Relaxed structures: BaCa3Zn4Ge4

A uniaxial stress strained BaCa3Zn4Ge4 along [001]. Positive strain is tensile. Indices refer to the conventional cell of the ordered crystal (C2/m). On the hexagonal axes of the simpler crystal in which Ca and Ba aren't told apart, [001] is of the type <10-10>. The atoms and the rest of the lattice relaxed, so that the only stress is the imposed one.

BaCa3Zn4Ge4 (C2/m), relaxed in vdW-DF2 (VASP):
{"group": "C2/m", "cell": {"a": 19.299, "b": 4.487, "c": 7.757, "beta": 113.6}, "sites": [["Ba", "2d", 0, 0.5, 0.5], ["Ca", "2a", 0, 0, 0], ["Ca", "4i", 0.2493, 0.5, 0.7533], ["Ge", "4i", 0.1289, 0.5, 0.2908], ["Ge", "4i", 0.1294, 0, 0.8026], ["Zn", "4i", 0.138, 0, 0.4685], ["Zn", "4i", 0.1387, 0.5, 0.9747]]}

BaCa3Zn4Ge4 (C2/m), relaxed in r2SCAN+SOC (our DFT code):
{"group": "C2/m", "cell": {"a": 18.866, "b": 4.305, "c": 7.45, "beta": 113.14}, "sites": [["Ba", "2d", 0, 0.5, 0.5], ["Ca", "2a", 0, 0, 0], ["Ca", "4i", 0.2492, 0.5, 0.7526], ["Ge", "4i", 0.1313, 0.5, 0.2945], ["Ge", "4i", 0.1314, 0, 0.8031], ["Zn", "4i", 0.1345, 0, 0.4657], ["Zn", "4i", 0.1351, 0.5, 0.9708]]}

BaCa3Zn4Ge4 (C2/m), -0.8% uniaxial strain along [001], relaxed in r2SCAN (our DFT code):
{"group": "C2/m", "cell": {"a": 18.89, "b": 4.311, "c": 7.391, "beta": 112.97}, "sites": [["Ba", "2d", 0, 0.5, 0.5], ["Ca", "2a", 0, 0, 0], ["Ca", "4i", 0.2492, 0.5, 0.7522], ["Ge", "4i", 0.1312, 0, 0.8035], ["Ge", "4i", 0.1316, 0.5, 0.2957], ["Zn", "4i", 0.1343, 0, 0.4659], ["Zn", "4i", 0.1351, 0.5, 0.971]]}

BaCa3Zn4Ge4 (C2/m), -0.8% uniaxial strain along [001], relaxed in PBEsol (our DFT code):
{"group": "C2/m", "cell": {"a": 18.486, "b": 4.298, "c": 7.359, "beta": 113.33}, "sites": [["Ba", "2d", 0, 0.5, 0.5], ["Ca", "2a", 0, 0, 0], ["Ca", "4i", 0.2493, 0.5, 0.7523], ["Ge", "4i", 0.1307, 0, 0.8032], ["Ge", "4i", 0.1325, 0.5, 0.2971], ["Zn", "4i", 0.135, 0, 0.4672], ["Zn", "4i", 0.1357, 0.5, 0.9715]]}

BaCa3Zn4Ge4 (C2/m), -0.8% uniaxial strain along [001], relaxed in HSE06 (our DFT code):
{"group": "C2/m", "cell": {"a": 18.846, "b": 4.357, "c": 7.46, "beta": 113.18}, "sites": [["Ba", "2d", 0, 0.5, 0.5], ["Ca", "2a", 0, 0, 0], ["Ca", "4i", 0.2493, 0.5, 0.7532], ["Ge", "4i", 0.13, 0, 0.8029], ["Ge", "4i", 0.1321, 0.5, 0.2971], ["Zn", "4i", 0.1348, 0, 0.4672], ["Zn", "4i", 0.1349, 0.5, 0.9714]]}

BaCa3Zn4Ge4 (C2/m), -1.6% uniaxial strain along [001], relaxed in r2SCAN (our DFT code):
{"group": "C2/m", "cell": {"a": 18.914, "b": 4.317, "c": 7.331, "beta": 112.79}, "sites": [["Ba", "2d", 0, 0.5, 0.5], ["Ca", "2a", 0, 0, 0], ["Ca", "4i", 0.2492, 0.5, 0.7519], ["Ge", "4i", 0.1309, 0, 0.8038], ["Ge", "4i", 0.1319, 0.5, 0.2968], ["Zn", "4i", 0.134, 0, 0.466], ["Zn", "4i", 0.1351, 0.5, 0.9709]]}

BaCa3Zn4Ge4 (C2/m), -1.6% uniaxial strain along [001], relaxed in PBEsol (our DFT code):
{"group": "C2/m", "cell": {"a": 18.526, "b": 4.302, "c": 7.299, "beta": 113.13}, "sites": [["Ba", "2d", 0, 0.5, 0.5], ["Ca", "2a", 0, 0, 0], ["Ca", "4i", 0.2493, 0.5, 0.752], ["Ge", "4i", 0.1304, 0, 0.8035], ["Ge", "4i", 0.1327, 0.5, 0.298], ["Zn", "4i", 0.1346, 0, 0.467], ["Zn", "4i", 0.1357, 0.5, 0.9714]]}

BaCa3Zn4Ge4 (C2/m), -1.6% uniaxial strain along [001], relaxed in HSE06 (our DFT code):
{"group": "C2/m", "cell": {"a": 18.871, "b": 4.363, "c": 7.4, "beta": 113.0}, "sites": [["Ba", "2d", 0, 0.5, 0.5], ["Ca", "2a", 0, 0, 0], ["Ca", "4i", 0.2493, 0.5, 0.7529], ["Ge", "4i", 0.1297, 0, 0.8034], ["Ge", "4i", 0.1324, 0.5, 0.2985], ["Zn", "4i", 0.1345, 0, 0.4675], ["Zn", "4i", 0.1349, 0.5, 0.9715]]}

BaCa3Zn4Ge4 (C2/m), -2.4% uniaxial strain along [001], relaxed in r2SCAN (our DFT code):
{"group": "C2/m", "cell": {"a": 18.933, "b": 4.322, "c": 7.272, "beta": 112.56}, "sites": [["Ba", "2d", 0, 0.5, 0.5], ["Ca", "2a", 0, 0, 0], ["Ca", "4i", 0.2492, 0.5, 0.7468], ["Ge", "4i", 0.1306, 0, 0.457], ["Ge", "4i", 0.1321, 0.5, 0.9663], ["Zn", "4i", 0.1337, 0, 0.8014], ["Zn", "4i", 0.135, 0.5, 0.2992]]}

BaCa3Zn4Ge4 (C2/m), -2.4% uniaxial strain along [001], relaxed in PBEsol (our DFT code):
{"group": "C2/m", "cell": {"a": 18.564, "b": 4.308, "c": 7.24, "beta": 112.91}, "sites": [["Ba", "2a", 0, 0, 0], ["Ca", "2d", 0, 0.5, 0.5], ["Ca", "4i", 0.2494, 0, 0.252], ["Ge", "4i", 0.13, 0.5, 0.3037], ["Ge", "4i", 0.133, 0, 0.7993], ["Zn", "4i", 0.1342, 0.5, 0.9669], ["Zn", "4i", 0.1355, 0, 0.4711]]}

BaCa3Zn4Ge4 (C2/m), -2.4% uniaxial strain along [001], relaxed in vdW-DF2 (VASP):
{"group": "C2/m", "cell": {"a": 19.331, "b": 4.505, "c": 7.574, "beta": 112.83}, "sites": [["Ba", "2d", 0, 0.5, 0.5], ["Ca", "2a", 0, 0, 0], ["Ca", "4i", 0.2493, 0.5, 0.7478], ["Ge", "4i", 0.1288, 0, 0.4534], ["Ge", "4i", 0.1299, 0.5, 0.9651], ["Zn", "4i", 0.1363, 0, 0.8037], ["Zn", "4i", 0.1394, 0.5, 0.3031]]}

BaCa3Zn4Ge4 (C2/m), -2.4% uniaxial strain along [001], relaxed in r2SCAN+SOC (our DFT code):
{"group": "C2/m", "cell": {"a": 18.936, "b": 4.321, "c": 7.27, "beta": 112.55}, "sites": [["Ba", "2d", 0, 0.5, 0.5], ["Ca", "2a", 0, 0, 0], ["Ca", "4i", 0.2492, 0.5, 0.7468], ["Ge", "4i", 0.1306, 0, 0.4571], ["Ge", "4i", 0.1321, 0.5, 0.9663], ["Zn", "4i", 0.1337, 0, 0.8013], ["Zn", "4i", 0.135, 0.5, 0.2992]]}

BaCa3Zn4Ge4 (C2/m), -2.4% uniaxial strain along [001], relaxed in HSE06 (our DFT code):
{"group": "C2/m", "cell": {"a": 18.901, "b": 4.368, "c": 7.34, "beta": 112.81}, "sites": [["Ba", "2a", 0, 0, 0], ["Ca", "2d", 0, 0.5, 0.5], ["Ca", "4i", 0.2494, 0, 0.2527], ["Ge", "4i", 0.1294, 0.5, 0.3038], ["Ge", "4i", 0.1327, 0, 0.7997], ["Zn", "4i", 0.1342, 0.5, 0.9676], ["Zn", "4i", 0.1349, 0, 0.4716]]}

BaCa3Zn4Ge4 (C2/m), -2.4% uniaxial strain along [001], other dimensions held, relaxed in r2SCAN (our DFT code):
{"group": "C2/m", "cell": {"a": 18.794, "b": 4.306, "c": 7.272, "beta": 112.64}, "sites": [["Ba", "2d", 0, 0.5, 0.5], ["Ca", "2a", 0, 0, 0], ["Ca", "4i", 0.2492, 0.5, 0.7522], ["Ge", "4i", 0.1306, 0, 0.804], ["Ge", "4i", 0.1323, 0.5, 0.2978], ["Zn", "4i", 0.1341, 0, 0.4665], ["Zn", "4i", 0.1349, 0.5, 0.9708]]}

BaCa3Zn4Ge4 (C2/m), -2.4% uniaxial strain along [001], other dimensions held, relaxed in PBEsol (our DFT code):
{"group": "C2/m", "cell": {"a": 18.382, "b": 4.293, "c": 7.24, "beta": 113.03}, "sites": [["Ba", "2a", 0, 0, 0], ["Ca", "2d", 0, 0.5, 0.5], ["Ca", "4i", 0.2494, 0, 0.2518], ["Ge", "4i", 0.1303, 0.5, 0.3039], ["Ge", "4i", 0.133, 0, 0.7988], ["Zn", "4i", 0.1346, 0.5, 0.9672], ["Zn", "4i", 0.1359, 0, 0.4715]]}

BaCa3Zn4Ge4 (C2/m), -2.4% uniaxial strain along [001], other dimensions held, relaxed in HSE06 (our DFT code):
{"group": "C2/m", "cell": {"a": 18.756, "b": 4.351, "c": 7.34, "beta": 112.83}, "sites": [["Ba", "2d", 0, 0.5, 0.5], ["Ca", "2a", 0, 0, 0], ["Ca", "4i", 0.2494, 0.5, 0.7526], ["Ge", "4i", 0.1295, 0, 0.8037], ["Ge", "4i", 0.1326, 0.5, 0.2992], ["Zn", "4i", 0.1345, 0, 0.4677], ["Zn", "4i", 0.1352, 0.5, 0.9718]]}
